Relaxed structures: MoReS2Te2

Shear strain was applied to MoReS2Te2 between [001] and [010]. The strain is the decrease of the right angle between them, in hundredths of a radian. Indices refer to the conventional cell of the ordered crystal (Cm). Only the atoms relaxed in the strained cells.

MoReS2Te2 (Cm), relaxed in r2SCAN+D3(BJ):
{"group": "Cm", "cell": {"a": 27.307, "b": 3.264, "c": 5.91, "beta": 101.45}, "sites": [["Mo", "2a", 0.1286, 0, 0.8139], ["Mo", "2a", 0.1291, 0.5, 0.2941], ["Re", "2a", 0.3764, 0.5, 0.2632], ["Re", "2a", 0.3774, 0, 0.6481], ["S", "2a", 0.0724, 0.5, 0.922], ["S", "2a", 0.1825, 0, 0.5243], ["S", "2a", 0.1861, 0.5, 0.0229], ["S", "2a", 0.4377, 0.5, 0.5998], ["Te", "2a", 0.0587, 0, 0.4097], ["Te", "2a", 0.2976, 0.5, 0.4606], ["Te", "2a", 0.3164, 0, 0.9627], ["Te", "2a", 0.437, 0, 0.0788]]}

MoReS2Te2 (Cm), relaxed in rVV10:
{"group": "Cm", "cell": {"a": 27.523, "b": 3.322, "c": 6.003, "beta": 101.33}, "sites": [["Mo", "2a", 0.1286, 0, 0.8166], ["Mo", "2a", 0.1292, 0.5, 0.2958], ["Re", "2a", 0.3766, 0.5, 0.262], ["Re", "2a", 0.3776, 0, 0.645], ["S", "2a", 0.0721, 0.5, 0.925], ["S", "2a", 0.1826, 0, 0.5259], ["S", "2a", 0.1865, 0.5, 0.0243], ["S", "2a", 0.4385, 0.5, 0.598], ["Te", "2a", 0.058, 0, 0.4126], ["Te", "2a", 0.2965, 0.5, 0.4571], ["Te", "2a", 0.3159, 0, 0.9611], ["Te", "2a", 0.4381, 0, 0.0767]]}

MoReS2Te2 (Cm), +1.2% shear strain between [001] and [010], relaxed in r2SCAN+D3(BJ):
12
Lattice="-0.0196 -3.2639 0 5.9104 0.0354 0.0122 -3.2095 1.6125 13.3727" pbc="T T T"
Te 0.794 -1.615 1.686
S 3.88 0.032 1.673
Re 4.479 -1.604 3.288
Re 2.22 0.015 3.313
Te 0.755 -1.615 4.914
Te 3.809 0.036 5.424
S 1.827 0.002 8.403
S -1.11 -1.65 8.495
Mo 0.89 -1.631 9.939
Mo -2.175 -0.02 9.92
S 1.841 0.003 11.446
Te -1.123 -1.65 11.808

MoReS2Te2 (Cm), +1.2% shear strain between [001] and [010], relaxed in rVV10:
12
Lattice="-0.0199 -3.3216 0 6.0035 0.036 -0.0007 -3.2895 1.641 13.4924" pbc="T T T"
Te 0.786 -1.645 1.67
S 3.923 0.032 1.659
Re 4.525 -1.633 3.302
Re 2.241 0.014 3.33
Te 0.753 -1.644 4.968
Te 3.846 0.037 5.49
S 1.84 0.003 8.46
S -1.141 -1.678 8.565
Mo 0.897 -1.659 10.022
Mo -2.223 -0.019 10.006
S 1.863 0.004 11.547
Te -1.147 -1.678 11.928

MoReS2Te2 (Cm), +2.4% shear strain between [001] and [010], relaxed in r2SCAN+D3(BJ):
12
Lattice="-0.0392 -3.2639 -0.0001 5.9104 0.0708 0.0122 -3.1997 1.593 13.3727" pbc="T T T"
Te 0.784 -1.598 1.685
S 3.879 0.065 1.674
Re 4.47 -1.576 3.289
Re 2.218 0.03 3.313
Te 0.745 -1.598 4.914
Te 3.808 0.072 5.424
S 1.828 0.004 8.403
S -1.119 -1.667 8.495
Mo 0.88 -1.63 9.939
Mo -2.174 -0.039 9.92
S 1.842 0.005 11.445
Te -1.132 -1.668 11.808

MoReS2Te2 (Cm), +2.4% shear strain between [001] and [010], relaxed in rVV10:
12
Lattice="-0.0398 -3.3216 0 6.0035 0.0721 -0.0007 -3.2796 1.6212 13.4924" pbc="T T T"
Te 0.776 -1.627 1.67
S 3.923 0.066 1.66
Re 4.515 -1.605 3.302
Re 2.24 0.03 3.33
Te 0.743 -1.627 4.968
Te 3.845 0.074 5.49
S 1.841 0.005 8.461
S -1.15 -1.697 8.565
Mo 0.887 -1.658 10.022
Mo -2.223 -0.04 10.006
S 1.863 0.006 11.547
Te -1.157 -1.697 11.928

MoReS2Te2 (Cm), +3.6% shear strain between [001] and [010], relaxed in r2SCAN+D3(BJ):
12
Lattice="-0.0588 -3.2639 -0.0001 5.9104 0.1063 0.0122 -3.1899 1.5736 13.3727" pbc="T T T"
Te 0.774 -1.581 1.685
S 3.878 0.097 1.675
Re 4.46 -1.548 3.289
Re 2.216 0.045 3.313
Te 0.735 -1.581 4.915
Te 3.807 0.108 5.424
S 1.829 0.006 8.403
S -1.128 -1.685 8.494
Mo 0.871 -1.629 9.939
Mo -2.173 -0.059 9.92
S 1.843 0.008 11.445
Te -1.141 -1.686 11.808

MoReS2Te2 (Cm), +3.6% shear strain between [001] and [010], relaxed in rVV10:
12
Lattice="-0.0597 -3.3216 0 6.0035 0.1081 -0.0007 -3.2696 1.6014 13.4924" pbc="T T T"
Te 0.766 -1.611 1.67
S 3.922 0.098 1.66
Re 4.506 -1.577 3.302
Re 2.238 0.045 3.33
Te 0.733 -1.61 4.969
Te 3.844 0.111 5.49
S 1.842 0.007 8.461
S -1.159 -1.715 8.565
Mo 0.877 -1.656 10.022
Mo -2.222 -0.059 10.006
S 1.864 0.009 11.546
Te -1.166 -1.715 11.928
